Relaxed structures: MoCo5

In MoCo5, one Co atom in 30 (next to 9 Co and 3 Mo) was replaced by Ir or Pt. All runs used one cell of 36 atoms, in which the atoms and the lattice relaxed.

MoCo5 (P-62m), spin-polarized, relaxed in PBEsol:
{"group": "P-62m", "cell": {"a": 4.346, "c": 3.981}, "sites": [["Co", "2c", "1/3", "2/3", 0], ["Co", "3g", 0, 0.6492, 0.5], ["Mo", "1a", 0, 0, 0]]}

Ir substituting for Co (next to 9 Co and 3 Mo) in MoCo5 (P-62m), 1 in 30, spin-polarized, relaxed in r2SCAN (doubtful):
{"group": "P-6", "cell": {"a": 7.617, "c": 8.223}, "sites": [["Co", "1b", 0, 0, 0.5], ["Co", "1c", "1/3", "2/3", 0], ["Co", "1d", "1/3", "2/3", 0.5], ["Co", "1e", "2/3", "1/3", 0], ["Co", "1f", "2/3", "1/3", 0.5], ["Co", "3j", 0.0014, 0.6629, 0], ["Co", "3k", 0.3342, 0.3341, 0.5], ["Co", "6l", 0.1016, 0.8801, 0.2546], ["Co", "6l", 0.1175, 0.5661, 0.2506], ["Co", "6l", 0.4504, 0.2345, 0.2496], ["Ir", "1a", 0, 0, 0], ["Mo", "3j", 0.3382, 0.0007, 0], ["Mo", "3k", 0.3349, 0.0017, 0.5]]}

Ir substituting for Co (next to 9 Co and 3 Mo) in MoCo5 (P-62m), 1 in 30, spin-polarized, relaxed in PBEsol:
{"group": "P-6", "cell": {"a": 7.569, "c": 7.988}, "sites": [["Co", "1b", 0, 0, 0.5], ["Co", "1c", "1/3", "2/3", 0], ["Co", "1d", "1/3", "2/3", 0.5], ["Co", "1e", "2/3", "1/3", 0], ["Co", "1f", "2/3", "1/3", 0.5], ["Co", "3j", 0.0007, 0.3369, 0], ["Co", "3k", 0.3344, 0.0007, 0.5], ["Co", "6l", 0.1019, 0.2209, 0.2537], ["Co", "6l", 0.1172, 0.5501, 0.2513], ["Co", "6l", 0.4507, 0.2163, 0.25], ["Ir", "1a", 0, 0, 0], ["Mo", "3j", 0.0002, 0.66, 0], ["Mo", "3k", 0.3345, 0.3335, 0.5]]}

Pt substituting for Co (next to 9 Co and 3 Mo) in MoCo5 (P-62m), 1 in 30, spin-polarized, relaxed in r2SCAN (doubtful):
{"group": "P-6", "cell": {"a": 7.621, "c": 8.23}, "sites": [["Co", "1b", 0, 0, 0.5], ["Co", "1c", "1/3", "2/3", 0], ["Co", "1d", "1/3", "2/3", 0.5], ["Co", "1e", "2/3", "1/3", 0], ["Co", "1f", "2/3", "1/3", 0.5], ["Co", "3j", 0.0017, 0.3383, 0], ["Co", "3k", 0.3345, 0, 0.5], ["Co", "6l", 0.1022, 0.2229, 0.2554], ["Co", "6l", 0.1177, 0.5515, 0.2508], ["Co", "6l", 0.4509, 0.2165, 0.2494], ["Mo", "3j", 0.0002, 0.6593, 0], ["Mo", "3k", 0.3344, 0.3324, 0.5], ["Pt", "1a", 0, 0, 0]]}

Pt substituting for Co (next to 9 Co and 3 Mo) in MoCo5 (P-62m), 1 in 30, spin-polarized, relaxed in PBEsol:
{"group": "P-6", "cell": {"a": 7.575, "c": 7.994}, "sites": [["Co", "1b", 0, 0, 0.5], ["Co", "1c", "1/3", "2/3", 0], ["Co", "1d", "1/3", "2/3", 0.5], ["Co", "1e", "2/3", "1/3", 0], ["Co", "1f", "2/3", "1/3", 0.5], ["Co", "3j", 0.0009, 0.3377, 0], ["Co", "3k", 0.3345, 0.0006, 0.5], ["Co", "6l", 0.1029, 0.2219, 0.2553], ["Co", "6l", 0.1172, 0.5501, 0.2514], ["Co", "6l", 0.4506, 0.2161, 0.25], ["Mo", "3j", 0.0006, 0.658, 0], ["Mo", "3k", 0.335, 0.3338, 0.5], ["Pt", "1a", 0, 0, 0]]}
